Relaxed structures: Ni2GeSi

The outermost plane of Ge on both faces of a (010) film of Ni2GeSi was replaced by Ti, Sn or Ta. The film has 16 atoms in its cell. They relaxed, at the in-plane lattice that an earlier step gave it.

A (010) film of Ni2GeSi, about 12 Å thick (on the ordered crystal's own axes), relaxed in PBE:
16
Lattice="5.2467 0 0 0 3.4533 0 0 0 23.7188" pbc="T T F"
Ni 5.099 1.727 6.864
Ge 3.491 0 6.981
Si 1.686 1.727 8.136
Ni 0.054 0 8.681
Ni 2.717 0 9.332
Si 4.299 1.727 9.907
Ge 0.998 0 10.919
Ni 2.643 1.727 11.499
Ni 0.02 1.727 12.22
Ge 3.622 0 12.8
Si 1.675 1.727 13.812
Ni 0.094 0 14.386
Ni 2.677 0 15.037
Si 4.309 1.727 15.583
Ge 0.867 0 16.738
Ni 2.475 1.727 16.855

A (010) film of Ni2GeSi, about 12 Å thick (on the ordered crystal's own axes), with Ti for the outermost Ge, spin-polarized, relaxed in PBE:
16
Lattice="5.2467 0 0 0 3.4533 0 0 0 22.9903" pbc="T T F"
Ni 5.111 1.727 6.426
Ti 3.409 0 6.649
Si 1.71 1.727 7.781
Ni 0.091 0 8.266
Ni 2.743 0 9.038
Si 4.295 1.727 9.499
Ge 0.986 0 10.569
Ni 2.643 1.727 11.151
Ni 0.02 1.727 11.84
Ge 3.609 0 12.421
Si 1.671 1.727 13.492
Ni 0.119 0 13.952
Ni 2.715 0 14.724
Si 4.333 1.727 15.209
Ti 0.786 0 16.341
Ni 2.488 1.727 16.564

A (010) film of Ni2GeSi, about 12 Å thick (on the ordered crystal's own axes), with Sn for the outermost Ge, relaxed in PBE:
16
Lattice="5.2467 0 0 0 3.4533 0 0 0 22.9903" pbc="T T F"
Sn 3.383 0 6.326
Ni 0.101 1.727 6.38
Si 1.631 1.727 7.937
Ni 0.026 0 8.3
Ni 2.713 0 8.993
Si 4.286 1.727 9.535
Ge 0.976 0 10.566
Ni 2.624 1.727 11.134
Ni 0 1.727 11.856
Ge 3.6 0 12.424
Si 1.662 1.727 13.455
Ni 0.09 0 13.997
Ni 2.65 0 14.691
Si 4.255 1.727 15.053
Ni 2.724 1.727 16.61
Sn 0.759 0 16.664

A (010) film of Ni2GeSi, about 12 Å thick (on the ordered crystal's own axes), with Ta for the outermost Ge, relaxed in PBE:
16
Lattice="5.2467 0 0 0 3.4533 0 0 0 22.9903" pbc="T T F"
Ni 5.142 1.727 6.355
Ta 3.426 0 6.598
Si 1.706 1.727 7.742
Ni 0.065 0 8.247
Ni 2.737 0 9.027
Si 4.294 1.727 9.52
Ge 0.983 0 10.561
Ni 2.635 1.727 11.152
Ni 0.012 1.727 11.839
Ge 3.606 0 12.43
Si 1.67 1.727 13.471
Ni 0.114 0 13.963
Ni 2.688 0 14.744
Si 4.329 1.727 15.248
Ta 0.802 0 16.392
Ni 2.519 1.727 16.635
